Relaxed structures from a DFT study of V on Zn's site in ZnInGaO4 (R3m); ordered model

They can include metastable forms, forms that only their symmetry keeps from distorting, and reference structures, such as a clean host or a free molecule. Many lattices were held, and may come from another functional.

A supercell with the defect (9 Ga, 9 In, 36 O, 1 V and 8 Zn atoms, charge +3), relaxed in r2SCAN:
63
Lattice="-4.9757 -8.6182 0 -9.9514 0 0 3.3171 -3.8303 -8.603" pbc="T T T"
Zn -3.383 -9.555 -8.577
Zn -4.99 -6.771 -8.577
Zn -1.644 -6.695 -8.588
O -1.647 -10.753 -8.266
O -5.158 -4.669 -8.265
O 1.835 -4.686 -8.244
O -8.276 -10.524 -8.056
O -5.002 -10.536 -8.041
O -6.649 -7.683 -8.041
O -3.308 -7.656 -8.043
O 0.015 -7.65 -8.048
O -1.642 -4.78 -8.049
O -10.025 -9.612 -6.221
O -3.253 -9.618 -6.198
O -8.287 -6.635 -6.162
O -4.979 -6.63 -6.198
O -3.384 -3.879 -6.221
O 0.064 -3.863 -6.162
O -6.636 -3.834 -6.247
Ga -8.319 -10.55 -6.105
Ga -4.97 -10.543 -6.081
Ga -9.956 -7.66 -6.083
Ga -6.638 -7.654 -6.081
Ga -3.312 -7.66 -6.079
O -1.665 -6.709 -6.066
Ga -1.659 -4.794 -6.083
O -6.642 -9.583 -6.031
Ga -11.604 -10.554 -5.909
Ga -8.28 -4.783 -5.896
Ga -4.989 -4.776 -5.909
O -3.386 -1.956 -4.172
O -9.917 -7.693 -4.148
O -3.387 -7.702 -4.123
O -6.594 -7.639 -4.117
O -1.668 -4.744 -4.148
O 0.04 -1.894 -4.117
O -8.244 -4.761 -4.028
O -5.018 -4.751 -4.048
O -6.623 -1.972 -4.048
In -6.684 -9.606 -3.192
In -11.604 -6.701 -3.114
In -13.237 -9.596 -3.037
In -9.94 -9.577 -3.006
In -8.289 -6.715 -3.011
In -4.976 -6.667 -3.037
In -9.958 -3.823 -3.011
In -3.312 -3.821 -3.006
In -6.631 -3.83 -2.86
O -11.62 -8.601 -1.996
O -8.246 -8.641 -2
O -9.965 -5.755 -2.01
O -3.307 -5.763 -1.996
O -1.654 -2.823 -2.001
O -6.618 -5.787 -1.925
O -4.946 -2.857 -1.94
O -8.319 -2.84 -1.926
O -4.988 -8.626 -1.823
V -4.981 -8.623 -0.05
Zn -11.535 -8.569 -0.036
Zn -8.338 -8.581 -0.042
Zn -13.188 -5.704 -0.037
Zn -9.954 -5.747 -0.045
Zn -11.6 -2.931 -0.043

A supercell with the defect (25 Ga, 25 In, 100 O, 1 V and 24 Zn atoms, charge +3), relaxed in r2SCAN:
175
Lattice="-8.2929 -4.7879 8.603 0 9.5758 8.603 -8.2929 4.7879 -8.603" pbc="T T T"
O -8.292 4.789 -6.232
Ga -9.929 3.843 -5.857
Ga -6.654 3.843 -5.857
Ga -8.292 6.68 -5.857
O -9.898 3.861 -4.001
O -6.685 3.861 -4.001
O -8.292 6.643 -4.001
In -13.255 1.923 -3.087
In -3.328 1.923 -3.087
In -8.292 10.52 -3.087
In -9.944 1.903 -2.967
In -6.639 1.903 -2.966
In -11.617 4.8 -2.967
In -4.966 4.8 -2.967
In -9.964 7.663 -2.966
In -6.619 7.663 -2.967
In -8.292 4.789 -2.798
O -11.627 2.863 -1.967
O -4.956 2.863 -1.967
O -8.291 8.64 -1.967
O -8.292 2.835 -1.9
O -9.983 5.765 -1.9
O -6.6 5.765 -1.9
Zn -13.189 0.042 -0.062
Zn -3.395 0.041 -0.062
Zn -14.851 2.921 -0.062
Zn -1.732 2.922 -0.062
Zn -9.955 11.403 -0.061
Zn -6.629 11.403 -0.062
Zn -11.601 2.878 0.008
Zn -4.982 2.878 0.009
Zn -8.291 8.61 0.009
Zn -8.291 2.852 0.078
Zn -9.968 5.757 0.078
Zn -6.614 5.757 0.078
O -13.282 1.907 0.547
O -3.301 1.907 0.547
O -8.292 10.551 0.547
O -9.972 1.894 0.561
O -6.611 1.894 0.561
O -11.639 4.781 0.561
O -8.291 4.789 0.557
O -4.944 4.781 0.561
O -9.958 7.691 0.561
O -6.624 7.691 0.561
O -13.355 -0.044 2.411
O -3.228 -0.044 2.411
O -15.009 2.82 2.411
O -1.575 2.82 2.411
O -9.945 11.59 2.411
O -6.638 11.59 2.411
Ga -11.625 -0.969 2.522
Ga -8.291 -0.952 2.507
Ga -4.958 -0.969 2.522
O -9.97 -0.015 2.501
O -6.613 -0.015 2.501
Ga -13.299 1.898 2.525
Ga -9.965 1.906 2.526
Ga -6.618 1.906 2.526
Ga -3.284 1.898 2.525
O -11.644 2.853 2.507
O -8.291 2.861 2.484
O -4.938 2.853 2.507
Ga -14.945 4.781 2.522
Ga -11.624 4.781 2.526
Ga -8.291 4.789 2.529
Ga -4.958 4.781 2.526
Ga -1.638 4.781 2.522
O -13.291 5.737 2.501
O -3.292 5.737 2.501
O -9.961 5.753 2.484
O -6.622 5.753 2.485
Ga -13.264 7.659 2.507
Ga -9.951 7.679 2.526
Ga -6.632 7.679 2.526
Ga -3.319 7.659 2.508
O -11.613 8.644 2.501
O -4.97 8.644 2.501
O -8.291 8.66 2.507
Ga -11.611 10.555 2.522
Ga -8.292 10.571 2.525
Ga -4.972 10.555 2.522
O -11.654 -0.93 4.47
O -8.292 -0.912 4.458
O -4.929 -0.93 4.47
O -13.315 1.889 4.468
O -9.957 1.923 4.467
O -6.626 1.923 4.467
O -3.268 1.889 4.468
O -14.925 4.735 4.47
O -1.657 4.735 4.47
O -11.606 4.779 4.467
O -8.292 4.788 4.465
O -4.977 4.779 4.467
O -13.229 7.639 4.458
O -3.354 7.639 4.458
O -9.941 7.663 4.467
O -6.642 7.664 4.467
O -11.562 10.56 4.469
O -8.292 10.589 4.468
O -5.021 10.56 4.47
In -8.292 -2.807 5.475
In -9.957 0.022 5.532
In -6.626 0.022 5.532
In -11.609 2.873 5.535
In -8.292 2.879 5.543
In -4.974 2.873 5.535
In -13.252 5.73 5.532
In -9.945 5.743 5.543
In -6.638 5.743 5.543
In -3.331 5.73 5.532
In -14.869 8.586 5.475
In -11.587 8.614 5.532
In -8.292 8.619 5.535
In -4.996 8.614 5.532
In -1.714 8.586 5.475
O -9.944 -1.915 6.587
O -6.639 -1.915 6.587
O -11.593 0.972 6.626
O -8.292 0.96 6.6
O -4.99 0.972 6.626
O -13.248 3.837 6.626
O -9.951 3.831 6.602
O -6.633 3.831 6.602
O -3.335 3.837 6.626
O -14.923 6.709 6.587
O -11.607 6.703 6.6
O -8.292 6.704 6.602
O -4.976 6.703 6.6
O -1.659 6.709 6.587
O -13.271 9.572 6.587
O -9.946 9.556 6.626
O -6.637 9.556 6.626
O -3.312 9.572 6.587
Zn -11.594 0.971 8.602
Zn -8.292 0.983 8.561
Zn -4.989 0.971 8.602
Zn -13.249 3.837 8.602
Zn -9.943 3.835 8.565
Zn -6.641 3.835 8.565
Zn -3.334 3.837 8.602
Zn -11.588 6.691 8.561
Zn -8.292 6.695 8.565
Zn -4.996 6.691 8.561
Zn -9.946 9.558 8.602
Zn -6.637 9.558 8.602
O -8.292 -3.088 8.901
O -15.113 8.728 8.902
O -1.47 8.728 8.902
O -9.923 -0.011 9.155
O -6.66 -0.011 9.155
O -11.594 2.882 9.157
O -8.292 2.88 9.161
O -4.99 2.882 9.157
O -9.945 5.743 9.161
O -6.639 5.743 9.161
O -13.264 5.775 9.155
O -3.319 5.775 9.155
O -11.633 8.602 9.155
O -8.292 8.601 9.157
O -4.951 8.602 9.155
Ga -8.291 2.885 11.119
Ga -9.94 5.74 11.119
Ga -6.643 5.74 11.119
O -8.291 0.975 11.151
O -9.95 3.831 11.156
O -6.633 3.831 11.156
O -11.595 6.696 11.151
O -8.291 6.704 11.155
O -4.988 6.696 11.151
O -8.292 2.906 13.114
O -9.922 5.73 13.114
O -6.661 5.73 13.114
O -8.292 4.788 15.35
V -8.292 4.789 17.112

A supercell with the defect (9 Ga, 9 In, 36 O, 1 V and 8 Zn atoms, charge +3), relaxed in HSE06:
63
Lattice="-4.9688 -8.6062 0 -9.9376 0 0 3.3125 -3.825 -8.6122" pbc="T T T"
Zn -3.378 -9.54 -8.6
Zn -4.983 -6.76 -8.6
Zn -1.638 -6.682 -8.605
O -1.643 -10.756 -8.298
O -5.166 -4.651 -8.297
O 1.857 -4.664 -8.29
O -8.265 -10.508 -8.059
O 0.021 -7.639 -8.052
O -1.637 -4.767 -8.052
O -4.99 -10.519 -8.045
O -6.637 -7.667 -8.045
O -3.304 -7.644 -8.048
O -10.015 -9.6 -6.221
O -3.242 -9.606 -6.197
O -8.271 -6.613 -6.164
O -4.97 -6.612 -6.197
O -3.383 -3.874 -6.221
O 0.076 -3.858 -6.164
O -6.628 -3.828 -6.231
Ga -8.307 -10.534 -6.114
Ga -4.959 -10.527 -6.088
Ga -9.941 -7.647 -6.091
Ga -6.627 -7.638 -6.089
Ga -3.304 -7.646 -6.087
O -1.661 -6.697 -6.077
Ga -1.655 -4.787 -6.091
O -6.63 -9.567 -6.04
Ga -11.586 -10.54 -5.904
Ga -8.264 -4.772 -5.872
Ga -4.983 -4.765 -5.904
O -9.901 -7.677 -4.157
O -1.661 -4.737 -4.158
O -3.378 -1.95 -4.181
O -3.377 -7.688 -4.131
O -6.583 -7.628 -4.123
O -5.008 -4.741 -4.051
O -6.61 -1.967 -4.05
O 0.041 -1.888 -4.123
O -8.232 -4.754 -4.019
In -6.676 -9.592 -3.21
In -13.213 -9.581 -3.054
In -11.585 -6.689 -3.125
In -4.966 -6.653 -3.054
In -9.923 -9.561 -3.021
In -8.275 -6.705 -3.018
In -9.944 -3.815 -3.018
In -3.303 -3.813 -3.021
In -6.617 -3.821 -2.866
O -11.598 -8.587 -2.018
O -8.235 -8.627 -2.021
O -3.298 -5.75 -2.018
O -9.95 -5.745 -2.023
O -4.935 -2.85 -1.956
O -1.651 -2.819 -2.022
O -6.605 -5.776 -1.945
O -8.304 -2.833 -1.945
O -4.97 -8.607 -1.844
Zn -11.515 -8.552 -0.052
Zn -8.321 -8.565 -0.054
V -4.97 -8.607 -0.087
Zn -13.164 -5.694 -0.052
Zn -11.579 -2.923 -0.055
Zn -9.938 -5.737 -0.049

A supercell with the defect (9 Ga, 9 In, 36 O, 1 V and 8 Zn atoms, charge +3), relaxed in PBEsol:
63
Lattice="-4.9748 -8.6167 0 -9.9497 0 0 3.3166 -3.8296 -8.5971" pbc="T T T"
Zn -3.38 -9.551 -8.575
Zn -4.987 -6.766 -8.575
Zn -1.641 -6.69 -8.589
O -1.643 -10.745 -8.267
O -5.15 -4.667 -8.267
O 1.835 -4.684 -8.246
O -8.27 -10.518 -8.056
O -5 -10.53 -8.043
O -6.646 -7.681 -8.043
O -3.302 -7.65 -8.043
O 0.017 -7.644 -8.049
O -1.638 -4.777 -8.049
O -6.634 -3.831 -6.262
O -10.023 -9.609 -6.232
O -3.25 -9.614 -6.206
O -8.283 -6.629 -6.17
O -4.975 -6.626 -6.206
O -3.381 -3.877 -6.231
O 0.069 -3.861 -6.171
Ga -8.314 -10.546 -6.106
Ga -4.966 -10.539 -6.081
Ga -9.952 -7.656 -6.083
Ga -3.308 -7.655 -6.079
Ga -6.634 -7.65 -6.081
O -1.662 -6.705 -6.062
Ga -1.656 -4.792 -6.083
O -6.638 -9.578 -6.025
Ga -11.6 -10.55 -5.914
Ga -8.276 -4.779 -5.892
Ga -4.986 -4.772 -5.915
O -3.384 -1.954 -4.173
O -9.911 -7.69 -4.148
O -3.383 -7.698 -4.122
O -6.592 -7.632 -4.117
O -5.015 -4.748 -4.052
O -1.665 -4.739 -4.148
O -6.619 -1.969 -4.052
O 0.044 -1.893 -4.117
O -8.24 -4.758 -4.025
In -6.68 -9.601 -3.196
In -11.6 -6.697 -3.117
In -13.232 -9.591 -3.037
In -9.936 -9.573 -3.007
In -8.284 -6.712 -3.01
In -4.972 -6.664 -3.038
In -9.954 -3.819 -3.009
In -3.308 -3.819 -3.008
In -6.627 -3.826 -2.864
O -11.615 -8.597 -1.998
O -8.242 -8.638 -2.002
O -9.962 -5.752 -2.014
O -3.303 -5.76 -1.998
O -1.652 -2.819 -2.002
O -6.613 -5.783 -1.928
O -4.943 -2.854 -1.944
O -8.314 -2.836 -1.928
O -4.983 -8.621 -1.829
V -4.977 -8.618 -0.054
Zn -9.95 -5.744 -0.051
Zn -11.533 -8.567 -0.038
Zn -8.327 -8.579 -0.042
Zn -13.185 -5.702 -0.038
Zn -11.594 -2.922 -0.043
